Monoclinic Co5Ni4Cu2Ag from first principles

This crystal was derived from Co5Ni4Cu3 (Cm; itself made from Co by substitution) by replacing 33.3% of the Cu by Ag in an ordered pattern.

We optimised the atoms and lattice with plane-wave PBEsol, keeping the symmetry. For comparison we relaxed it with the machine-learned potential MACE-MPA-0 and r2SCAN.

Computing times, on virtual CPUs of a shared AMD EPYC server
Method | k-points | One run
PBEsol | 13×13×13 | 8.5 min on 16 CPUs
r2SCAN | 13×13×13 | 2.6 min on 16 CPUs
MACE-MPA-0 | n/a | under 1 s on 1 CPU
One run is the wall time to compute the 12-atom cell from scratch, at fixed geometry with those k-points, plus any analysis of its bands, orbitals and charges, which differs between methods.

Bulk Co5Ni4Cu2Ag was computed with parallel spins. At its relaxed geometry under PBEsol, the lower of two antiparallel starts ends within 15 meV per magnetic atom, so the true order is left open.

Property | PBEsol | MACE-MPA-0 | r2SCAN
Formation energy (eV/atom) | 0.144 | 0.142 | 0.150
Spin moment per atom (μB) | 0.87 | n/a | 1.01
Volume per atom (Å³) | 11.10 | 11.73 | 11.37
Bulk modulus (GPa) | n/a | 168 | n/a

It has no band gap in PBEsol, and the states at the Fermi level are mainly Co d and Ni d.

At 0 K, MACE-MPA-0 finds no imaginary vibration at the zone centre. In PBEsol it is unstable against its elements.

data_Co5Ni4Cu2Ag
_symmetry_space_group_name_H-M 'Cm'
_symmetry_Int_Tables_number 8
_cell_length_a 9.313
_cell_length_b 2.507
_cell_length_c 11.852
_cell_angle_alpha 90
_cell_angle_beta 105.6
_cell_angle_gamma 90
loop_
_atom_site_label
_atom_site_fract_x
_atom_site_fract_y
_atom_site_fract_z
Co1 0.189 0 0.0707
Co2 0.4654 0 0.5877
Co3 0.8703 0 0.7267
Co4 0.8101 0 0.4309
Co5 0.4706 0 0.1014
Ni1 0.8095 0 0.948
Ni2 0.5157 0 0.9089
Ni3 0.1961 0 0.5628
Ni4 0.8568 0 0.2317
Ag1 0.1485 0 0.7687
Cu1 0.141 0 0.2646
Cu2 0.5271 0 0.398